Computed properties of La4Cd4SiGe3 (C2)

La4Cd4SiGe3 was built from LaZnSi (I-4m2) by replacing 75% of the Si by Ge in an ordered pattern, then replacing Zn by Cd.

How was it computed?
The geometry is from PBEsol (our DFT code, 420 eV cutoff) under symmetry constraints. Values from the hybrid HSE06 (our DFT code) and the machine-learned potential PET-MAD-S 1.6 follow a separate relaxation.

Computing times, on virtual CPUs of a shared AMD EPYC server
Method | k-points | One run
PBEsol (our DFT code) | 6×6×6 | 3.2 min on 1 CPU
r2SCAN (our DFT code) | 6×6×6 | 86 s on 2 CPUs
HSE06 (our DFT code) | 6×6×6 | 80 s on 16 CPUs
HSE12 (our DFT code) | 6×6×6 | 90 s on 16 CPUs
PET-MAD-S 1.6 | n/a | under 1 s on 1 CPU
One run is the wall time to compute the 12-atom cell from scratch, at fixed geometry with those k-points, plus any analysis of its bands, orbitals and charges, which differs between methods.

HSE06 tends to make a metal's bands too wide and its moments too large, so a GGA is often nearer to measurement. The density of states is a broadened average over interpolated bands, and can be 20% or more from the value at the Fermi level itself.

What does the calculation predict?
Property | PBEsol | HSE06 | PET-MAD-S 1.6
Formation energy (eV/atom) | −0.550 | −0.605 | −0.597
Volume per atom (Å³) | 24.80 | 25.72 | 25.62
Bulk modulus (GPa) | 71 | n/a | 65
Density of states within 0.4 eV of E_F (states/eV per atom) | 0.56 | 0.40 | n/a
Shear modulus (GPa) | 40 | n/a | 29

It has no band gap in PBEsol, and the states at the Fermi level are mainly La d. It has none in HSE06 or HSE12 either. PBEsol in the program GPAW has no result, as it didn't converge within the allowed steps.

What is known of its stability?
At 0 K, PBEsol finds no imaginary vibration at the zone centre.

Where are the atoms?
data_La4Cd4SiGe3
_symmetry_space_group_name_H-M 'C2'
_symmetry_Int_Tables_number 5
_cell_length_a 6.207
_cell_length_b 15.458
_cell_length_c 6.204
_cell_angle_alpha 90
_cell_angle_beta 90.16
_cell_angle_gamma 90
loop_
_atom_site_label
_atom_site_fract_x
_atom_site_fract_y
_atom_site_fract_z
Ge1 0 0.0757 0
Ge2 0 0.5802 0.5
Si1 0 0.9206 0
Ge3 0 0.4207 0.5
Cd1 0.2679 0.8364 0.2272
Cd2 0.2237 0.1644 0.7293
La1 0.2615 0.2512 0.2508
La2 0 0.5041 0
La3 0 0.9948 0.5